Relaxed structures: BaFeNiP2

One point defect at a time was put into BaFeNiP2: Fe vacancy; Ni vacancy; Ba vacancy. The perfect cell has 30 atoms. Its lattice was held, and the atoms relaxed.

BaFeNiP2 (C2), spin-polarized, relaxed in r2SCAN:
{"group": "C2", "cell": {"a": 5.489, "b": 12.364, "c": 3.882, "beta": 134.99}, "sites": [["Ba", "2a", 0, 0, 0], ["Fe", "2b", 0, 0.25, 0.5], ["Ni", "2b", 0, 0.75, 0.5], ["P", "2a", 0, 0.3422, 0], ["P", "2a", 0, 0.6578, 0]]}

BaFeNiP2 (C2), spin-polarized, relaxed in PBEsol:
{"group": "C2", "cell": {"a": 5.334, "b": 12.287, "c": 3.772, "beta": 134.99}, "sites": [["Ba", "2a", 0, 0, 0], ["Fe", "2b", 0, 0.7501, 0.5], ["Ni", "2b", 0, 0.2499, 0.5], ["P", "2a", 0, 0.3441, 0], ["P", "2a", 0, 0.6559, 0]]}

A neutral Fe vacancy in BaFeNiP2 (C2), 30-atom cell, spin-polarized, relaxed in r2SCAN:
{"group": "C2", "cell": {"a": 12.277, "b": 12.364, "c": 7.764, "beta": 108.45}, "sites": [["Ba", "4c", 0.0006, 0.6595, 0.2545], ["Ba", "4c", 0.1636, 0.1726, 0.5815], ["Ba", "4c", 0.1661, 0.167, 0.0838], ["Fe", "2a", 0, 0.418, 0], ["Fe", "4c", 0.166, 0.9154, 0.8327], ["Fe", "4c", 0.1661, 0.9167, 0.3332], ["Ni", "2a", 0, 0.9173, 0], ["Ni", "2b", 0, 0.9172, 0.5], ["Ni", "4c", 0.1687, 0.4166, 0.8358], ["Ni", "4c", 0.1687, 0.4164, 0.3333], ["P", "4c", 0.0001, 0.0103, 0.2502], ["P", "4c", 0.0001, 0.3347, 0.7502], ["P", "4c", 0.1651, 0.8233, 0.0833], ["P", "4c", 0.1654, 0.8226, 0.5819], ["P", "4c", 0.1666, 0.501, 0.5833], ["P", "4c", 0.1676, 0.5093, 0.0842]]}

A neutral Fe vacancy in BaFeNiP2 (C2), 30-atom cell, spin-polarized, relaxed in PBEsol:
{"group": "C2", "cell": {"a": 11.927, "b": 12.287, "c": 7.544, "beta": 108.41}, "sites": [["Ba", "4c", 0.0004, 0.3267, 0.7526], ["Ba", "4c", 0.1652, 0.8379, 0.0827], ["Ba", "4c", 0.167, 0.8348, 0.5833], ["Fe", "2b", 0, 0.0853, 0.5], ["Fe", "4c", 0.1626, 0.5827, 0.3313], ["Fe", "4c", 0.1653, 0.5822, 0.8326], ["Ni", "2a", 0, 0.5841, 0], ["Ni", "2b", 0, 0.5843, 0.5], ["Ni", "4c", 0.1703, 0.0831, 0.3379], ["Ni", "4c", 0.1705, 0.083, 0.8328], ["P", "4c", 0, 0.9973, 0.7496], ["P", "4c", 0.0009, 0.6792, 0.7506], ["P", "4c", 0.1651, 0.4883, 0.5819], ["P", "4c", 0.1653, 0.4878, 0.0832], ["P", "4c", 0.1697, 0.1718, 0.0848], ["P", "4c", 0.1701, 0.1767, 0.5856]]}

A neutral Ni vacancy in BaFeNiP2 (C2), 30-atom cell, spin-polarized, relaxed in r2SCAN:
{"group": "C2", "cell": {"a": 12.277, "b": 12.364, "c": 7.764, "beta": 108.45}, "sites": [["Ba", "4c", 0.0004, 0.0026, 0.749], ["Ba", "4c", 0.1651, 0.4997, 0.0826], ["Ba", "4c", 0.1654, 0.4977, 0.5823], ["Fe", "2a", 0, 0.7509, 0], ["Fe", "2b", 0, 0.7503, 0.5], ["Fe", "4c", 0.1671, 0.2497, 0.8331], ["Fe", "4c", 0.1672, 0.2495, 0.334], ["Ni", "2a", 0, 0.2498, 0], ["Ni", "4c", 0.1676, 0.7501, 0.334], ["Ni", "4c", 0.1677, 0.7506, 0.8339], ["P", "4c", 0.0002, 0.3396, 0.2498], ["P", "4c", 0.0004, 0.6594, 0.7504], ["P", "4c", 0.166, 0.8428, 0.5833], ["P", "4c", 0.1661, 0.8429, 0.083], ["P", "4c", 0.1675, 0.1569, 0.0838], ["P", "4c", 0.1685, 0.1577, 0.5841]]}

A neutral Ni vacancy in BaFeNiP2 (C2), 30-atom cell, spin-polarized, relaxed in PBEsol:
{"group": "C2", "cell": {"a": 11.927, "b": 12.287, "c": 7.544, "beta": 108.41}, "sites": [["Ba", "4c", 0.0002, 0.0028, 0.2495], ["Ba", "4c", 0.166, 0.4996, 0.5838], ["Ba", "4c", 0.1672, 0.4974, 0.0826], ["Fe", "2a", 0, 0.7494, 0], ["Fe", "2b", 0, 0.7487, 0.5], ["Fe", "4c", 0.169, 0.2506, 0.8293], ["Fe", "4c", 0.1692, 0.2504, 0.34], ["Ni", "2b", 0, 0.2513, 0.5], ["Ni", "4c", 0.1643, 0.7495, 0.3317], ["Ni", "4c", 0.1714, 0.7493, 0.8362], ["P", "4c", 0.0003, 0.3315, 0.235], ["P", "4c", 0.0031, 0.6555, 0.7518], ["P", "4c", 0.1539, 0.1695, 0.077], ["P", "4c", 0.1652, 0.8443, 0.5826], ["P", "4c", 0.1656, 0.8455, 0.0828], ["P", "4c", 0.1683, 0.1543, 0.5843]]}

A neutral Ba vacancy in BaFeNiP2 (C2), 30-atom cell, spin-polarized, relaxed in r2SCAN:
29
Lattice="-0.001 -7.7638 0 5.8231 1.9417 6.1818 -5.8231 -1.9417 6.1818" pbc="T T T"
Ba 0 -3.882 0.009
Fe -1.909 -7.763 3.087
Ni 0.004 -5.821 3.133
Fe -1.932 -3.882 3.124
Fe 1.931 -3.882 3.124
Ni -0.005 -1.943 3.133
Fe 1.908 -0.001 3.087
P -3.864 -7.754 4.184
P -3.883 -3.895 4.187
P 3.882 -3.869 4.187
P 3.863 -0.01 4.184
P 0 -3.882 4.258
P 0 0 4.266
Ba -1.903 -5.83 6.183
Ba 2.192 -5.825 6.177
Ba -2.193 -1.939 6.177
Ba 1.902 -1.934 6.183
P -0.001 -3.882 8.09
P 0 0 8.1
P -3.891 -7.74 8.181
P -3.902 -3.909 8.178
P 3.901 -3.855 8.178
P 3.891 -0.024 8.181
Fe 0.011 -5.826 9.243
Ni -1.93 -3.881 9.244
Ni 1.929 -3.882 9.244
Fe -0.012 -1.937 9.243
Ni -1.924 -7.761 9.261
Ni 1.923 -0.003 9.261

A neutral Ba vacancy in BaFeNiP2 (C2), 30-atom cell, spin-polarized, relaxed in PBEsol:
29
Lattice="0.0015 -7.5443 0 5.6578 1.885 6.1437 -5.6578 -1.885 6.1437" pbc="T T T"
Fe -1.872 -7.542 3.072
Ni 0.004 -5.652 3.11
Fe -1.885 -3.773 3.097
Fe 1.887 -3.771 3.096
Ni -0.002 -1.892 3.108
Fe 1.874 -0.002 3.071
P -3.77 -7.531 4.2
P -3.793 -3.781 4.206
P 3.794 -3.762 4.205
P 3.771 -0.014 4.2
P 0.001 -3.772 4.261
P 0.001 0 4.252
Ba -1.854 -5.665 6.145
Ba 2.118 -5.661 6.143
Ba -2.107 -1.883 6.142
Ba 1.848 -1.88 6.145
Ba 5.657 -1.887 6.144
P 0.001 -3.772 8.022
P 0 0 8.037
P -3.783 -7.532 8.088
P -3.794 -3.783 8.081
P 3.795 -3.761 8.083
P 3.785 -0.013 8.089
Ni -1.878 -7.542 9.208
Fe 0.01 -5.656 9.19
Ni -1.882 -3.775 9.186
Ni 1.883 -3.769 9.187
Fe -0.009 -1.888 9.191
Ni 1.879 -0.002 9.208
